Relaxed structures: WMoGe2Si2

Films of WMoGe2Si2 with (110) faces were cut to different thicknesses. Each has the bulk's composition, and bare surfaces. Indices refer to the conventional cell of the ordered crystal (C2/m). The in-plane lattice was held at the bulk's, and all atoms relaxed.

The (110) surface of WMoGe2Si2 (C2/m), 6.0 Å film, relaxed in PBEsol (VASP):
12
Lattice="6.5067 -0.0001 0 -1.6281 4.3188 0 0 0 18.0422" pbc="T T F"
Ge 3.29 3.747 6.53
Si -0.045 3.817 6.693
Mo -0.009 1.275 7.578
W 3.257 1.287 7.588
Ge 1.606 3.072 8.481
Si 4.894 3.056 8.503
Si 1.612 0.612 9.539
Ge 4.901 0.596 9.561
Mo 0.009 2.394 10.464
W 3.25 2.382 10.455
Si 4.923 4.171 11.349
Ge 1.588 4.24 11.512

The (110) surface of WMoGe2Si2 (C2/m), 9.0 Å film, relaxed in PBEsol (VASP):
18
Lattice="6.5067 -0.0001 0 -1.6281 4.3188 0 0 0 21.053" pbc="T T F"
Ge 3.28 3.768 6.517
Si -0.032 3.823 6.664
Mo 0.005 1.259 7.596
W 3.248 1.272 7.622
Ge 1.605 3.076 8.472
Si 4.898 3.054 8.472
Si 1.583 0.619 9.507
Ge 4.923 0.607 9.518
Mo 0 2.446 10.526
W 3.253 2.446 10.526
Si -1.583 4.272 11.546
Ge 1.583 4.285 11.535
Si 1.609 1.837 12.581
Ge 4.901 1.816 12.581
W 3.259 3.62 13.431
Mo -0.005 3.632 13.457
Si 0.032 1.069 14.389
Ge 3.226 1.124 14.536

The (110) surface of WMoGe2Si2 (C2/m), 12.0 Å film, relaxed in PBEsol (VASP):
24
Lattice="6.5067 -0.0001 0 -1.6281 4.3188 0 0 0 24.0638" pbc="T T F"
Ge 3.283 3.776 6.513
Si -0.031 3.834 6.659
Mo 0.004 1.268 7.598
W 3.247 1.281 7.623
Ge 1.609 3.087 8.468
Si 4.895 3.067 8.468
Si 1.585 0.633 9.499
Ge 4.922 0.62 9.515
Mo 0.003 2.457 10.545
W 3.251 2.459 10.557
Si -1.588 4.271 11.534
Ge 1.585 4.292 11.528
Si 1.588 1.844 12.53
Ge 4.921 1.822 12.536
Mo -0.004 3.657 13.519
W 3.255 3.655 13.507
Ge 3.213 1.175 14.549
Si 0.043 1.163 14.565
Si 1.611 3.048 15.596
Ge 4.898 3.028 15.595
W 4.888 0.514 16.441
Mo 1.624 0.527 16.466
Si 0.031 2.28 17.405
Ge 3.223 2.338 17.55
